Relaxed structures: LaRuSn

In LaRuSn, every La atom was replaced by Ca or Lu. Each began in the structure of LaRuSn, and the atoms and the lattice relaxed within its symmetry.

LaRuSn (P4/nmm), relaxed in BEEF-vdW (VASP):
{"group": "P4/nmm", "origin": 2, "cell": {"a": 4.645, "c": 7.147}, "sites": [["La", "2c", 0.25, 0.25, 0.7067], ["Ru", "2a", 0.25, 0.75, 0], ["Sn", "2c", 0.25, 0.25, 0.2048]]}

LaRuSn (P4/nmm), relaxed in LAK (VASP):
{"group": "P4/nmm", "origin": 2, "cell": {"a": 4.692, "c": 7.252}, "sites": [["La", "2c", 0.25, 0.25, 0.7077], ["Ru", "2a", 0.25, 0.75, 0], ["Sn", "2c", 0.25, 0.25, 0.1978]]}

LaRuSn (P4/nmm), relaxed in HSE12s (our DFT code):
{"group": "P4/nmm", "origin": 2, "cell": {"a": 4.596, "c": 7.136}, "sites": [["La", "2c", 0.25, 0.25, 0.707], ["Ru", "2a", 0.25, 0.75, 0], ["Sn", "2c", 0.25, 0.25, 0.1946]]}

LaRuSn (P4/nmm), relaxed in rev-vdW-DF2 (CP2K):
{"group": "P4/nmm", "origin": 2, "cell": {"a": 4.646, "c": 7.119}, "sites": [["La", "2c", 0.25, 0.25, 0.7069], ["Ru", "2a", 0.25, 0.75, 0], ["Sn", "2c", 0.25, 0.25, 0.2072]]}

CaRuSn (P4/nmm), relaxed in BEEF-vdW (VASP):
{"group": "P4/nmm", "origin": 2, "cell": {"a": 4.607, "c": 6.906}, "sites": [["Ca", "2c", 0.25, 0.25, 0.7064], ["Ru", "2a", 0.25, 0.75, 0], ["Sn", "2c", 0.25, 0.25, 0.2041]]}

CaRuSn (P4/nmm), relaxed in LAK (VASP):
{"group": "P4/nmm", "origin": 2, "cell": {"a": 4.641, "c": 6.896}, "sites": [["Ca", "2c", 0.25, 0.25, 0.7065], ["Ru", "2a", 0.25, 0.75, 0], ["Sn", "2c", 0.25, 0.25, 0.2]]}

CaRuSn (P4/nmm), relaxed in HSE06 (our DFT code):
{"group": "P4/nmm", "origin": 2, "cell": {"a": 4.565, "c": 6.85}, "sites": [["Ca", "2c", 0.25, 0.25, 0.7034], ["Ru", "2a", 0.25, 0.75, 0], ["Sn", "2c", 0.25, 0.25, 0.1933]]}

CaRuSn (P4/nmm), relaxed in HSE12s (our DFT code):
{"group": "P4/nmm", "origin": 2, "cell": {"a": 4.569, "c": 6.827}, "sites": [["Ca", "2c", 0.25, 0.25, 0.7038], ["Ru", "2a", 0.25, 0.75, 0], ["Sn", "2c", 0.25, 0.25, 0.1911]]}

CaRuSn (P4/nmm), relaxed in rev-vdW-DF2 (CP2K):
{"group": "P4/nmm", "origin": 2, "cell": {"a": 4.586, "c": 6.853}, "sites": [["Ca", "2c", 0.25, 0.25, 0.7049], ["Ru", "2a", 0.25, 0.75, 0], ["Sn", "2c", 0.25, 0.25, 0.2092]]}

LuRuSn (P4/nmm), relaxed in PBEsol (our DFT code):
{"group": "P4/nmm", "origin": 2, "cell": {"a": 4.419, "c": 6.528}, "sites": [["Lu", "2c", 0.25, 0.25, 0.7205], ["Ru", "2a", 0.25, 0.75, 0], ["Sn", "2c", 0.25, 0.25, 0.2364]]}

LuRuSn (P4/nmm), relaxed in BEEF-vdW (VASP):
{"group": "P4/nmm", "origin": 2, "cell": {"a": 4.51, "c": 6.624}, "sites": [["Lu", "2c", 0.25, 0.25, 0.7243], ["Ru", "2a", 0.25, 0.75, 0], ["Sn", "2c", 0.25, 0.25, 0.2379]]}

LuRuSn (P4/nmm), relaxed in LAK (VASP):
{"group": "P4/nmm", "origin": 2, "cell": {"a": 4.538, "c": 6.63}, "sites": [["Lu", "2c", 0.25, 0.25, 0.7217], ["Ru", "2a", 0.25, 0.75, 0], ["Sn", "2c", 0.25, 0.25, 0.2329]]}

LuRuSn (P4/nmm), relaxed in HSE06 (our DFT code):
{"group": "P4/nmm", "origin": 2, "cell": {"a": 4.469, "c": 6.576}, "sites": [["Lu", "2c", 0.25, 0.25, 0.7212], ["Ru", "2a", 0.25, 0.75, 0], ["Sn", "2c", 0.25, 0.25, 0.2286]]}

LuRuSn (P4/nmm), relaxed in HSE12s (our DFT code):
{"group": "P4/nmm", "origin": 2, "cell": {"a": 4.469, "c": 6.572}, "sites": [["Lu", "2c", 0.25, 0.25, 0.7212], ["Ru", "2a", 0.25, 0.75, 0], ["Sn", "2c", 0.25, 0.25, 0.2268]]}

LuRuSn (P4/nmm), relaxed in rev-vdW-DF2 (CP2K):
{"group": "P4/nmm", "origin": 2, "cell": {"a": 4.493, "c": 6.573}, "sites": [["Lu", "2c", 0.25, 0.25, 0.7313], ["Ru", "2a", 0.25, 0.75, 0], ["Sn", "2c", 0.25, 0.25, 0.246]]}

LuRuSn (P4/nmm), held on the lattice of LaRuSn, relaxed in r2SCAN (our DFT code):
{"group": "P4/nmm", "origin": 2, "cell": {"a": 4.609, "c": 7.153}, "sites": [["Lu", "2c", 0.25, 0.25, 0.7496], ["Ru", "2a", 0.25, 0.75, 0], ["Sn", "2c", 0.25, 0.25, 0.2177]]}

LuRuSn (P4/nmm), held on the lattice of LaRuSn, relaxed in PBEsol (our DFT code):
{"group": "P4/nmm", "origin": 2, "cell": {"a": 4.546, "c": 7.076}, "sites": [["Lu", "2c", 0.25, 0.25, 0.7444], ["Ru", "2a", 0.25, 0.75, 0], ["Sn", "2c", 0.25, 0.25, 0.2205]]}

LuRuSn (P4/nmm), held on the lattice of LaRuSn, relaxed in BEEF-vdW (VASP):
{"group": "P4/nmm", "origin": 2, "cell": {"a": 4.645, "c": 7.147}, "sites": [["Lu", "2c", 0.25, 0.25, 0.7489], ["Ru", "2a", 0.25, 0.75, 0], ["Sn", "2c", 0.25, 0.25, 0.2248]]}

LuRuSn (P4/nmm), held on the lattice of LaRuSn, relaxed in LAK (VASP):
{"group": "P4/nmm", "origin": 2, "cell": {"a": 4.692, "c": 7.252}, "sites": [["Lu", "2c", 0.25, 0.25, 0.7497], ["Ru", "2a", 0.25, 0.75, 0], ["Sn", "2c", 0.25, 0.25, 0.2173]]}

LuRuSn (P4/nmm), held on the lattice of LaRuSn, relaxed in HSE06 (our DFT code):
{"group": "P4/nmm", "origin": 2, "cell": {"a": 4.597, "c": 7.135}, "sites": [["Lu", "2c", 0.25, 0.25, 0.7447], ["Ru", "2a", 0.25, 0.75, 0], ["Sn", "2c", 0.25, 0.25, 0.2128]]}

LuRuSn (P4/nmm), held on the lattice of LaRuSn, relaxed in HSE12s (our DFT code):
{"group": "P4/nmm", "origin": 2, "cell": {"a": 4.595, "c": 7.138}, "sites": [["Lu", "2c", 0.25, 0.25, 0.7449], ["Ru", "2a", 0.25, 0.75, 0], ["Sn", "2c", 0.25, 0.25, 0.2109]]}

LuRuSn (P4/nmm), held on the lattice of LaRuSn, relaxed in rev-vdW-DF2 (CP2K):
{"group": "P4/nmm", "origin": 2, "cell": {"a": 4.647, "c": 7.118}, "sites": [["Lu", "2c", 0.25, 0.25, 0.7544], ["Ru", "2a", 0.25, 0.75, 0], ["Sn", "2c", 0.25, 0.25, 0.2312]]}
